Orthorhombic Ta2MoWN4 from first principles

This crystal was modelled from WN (P-6m2) by replacing 75% of the W by Mo in an ordered pattern, then replacing 66.7% of the Mo by Ta in an ordered pattern.

Structure relaxed by r2SCAN in our DFT code. Relaxed separately: the hybrid HSE06 (our DFT code) and PBEsol (our DFT code).

Computing times, on virtual CPUs of a shared AMD EPYC server
Method | k-points | One run
r2SCAN (our DFT code) | 14×8×8 | 1.9 min on 1 CPU
PBEsol (our DFT code) | 14×8×8 | 79 s on 1 CPU
SCAN (VASP) | 14×8×8 | not given
rMS-RPBEl (VASP) | 14×8×8 | not given
HSE06 (our DFT code) | 11×7×7 | 56 s on 6 CPUs
RPA@r2SCAN (VASP) | n/a | not given
PBEsol+DMFT (w2dynamics) | 14×8×8 | not given
One run is the wall time to compute the 8-atom cell from scratch, at fixed geometry with those k-points, plus any analysis of its bands, orbitals and charges, which differs between methods. The RPA's time for a cell covers about twenty starts of its program, on the primitive cell and several k-meshes, which count as one run. DMFT's k-points and times are for primitive cells, which can have fewer atoms, and one run covers its bands and all the iterations of its loop.

HSE06 tends to make a metal's bands too wide and its moments too large, so a GGA is often nearer to measurement. The density of states is a broadened average over interpolated bands, and can be 20% or more from the value at the Fermi level itself.

{"space_group": "Amm2 (No. 38)", "abc_angstrom": [2.869, 5.805, 10.038], "angles": [90, 90, 90], "sites": [["N", "4e", 0.5, 0.2454, 0.4166], ["N", "2b", 0.5, 0, 0.169], ["N", "2b", 0.5, 0, 0.6663], ["Mo", "2a", 0, 0, 0.9995], ["Ta", "4d", 0, 0.2488, 0.2507], ["W", "2a", 0, 0, 0.4974]]}

Property | r2SCAN | HSE06 | PBEsol
Formation energy (eV/atom) | −0.819 | −0.723 | −0.872
Volume per atom (Å³) | 10.45 | 10.31 | 10.30
Bulk modulus (GPa) | n/a | 386 | 374
Density of states within 0.4 eV of E_F (states/eV per atom) | 0.39 | 0.31 | 0.39
Shear modulus (GPa) | n/a | n/a | 207
Debye temperature from elasticity (K) | n/a | n/a | 584

It has no band gap in r2SCAN, and the states at the Fermi level are mainly Mo d, Ta d and W d. It has none in HSE06 either. rMS-RPBEl in the program VASP disagrees on the formation energy, giving −0.496 eV/atom. Dynamical mean-field theory (PBEsol+DMFT in w2dynamics; U = 3.7 eV and J = 0.53 eV on Mo d; a static U of 6 eV on N p) describes the paramagnet at 600 K. Such results depend on U and J, and some true Mott insulators stay metals. The paramagnet is a Fermi liquid. It has a mass enhancement of 1.1 and no large unscreened d moment.

At 0 K, r2SCAN finds no imaginary vibration at the zone centre. The RPA's numerical error is about 5 meV per atom in a crystal with a clear gap and 15 in one without, or at times three times that, so it doesn't resolve smaller differences. Between two structures, the frozen 4f shell of Ta or W can add up to 5 meV per atom for each 1% by which their volumes differ. In RPA@r2SCAN (VASP), at the r2SCAN geometry, this crystal's formation energy from the elements is −0.734 eV/atom, and its energy of mixing from Mo3WN4 and Ta3WN4 in the P-6m2 structure is −0.8 meV/atom.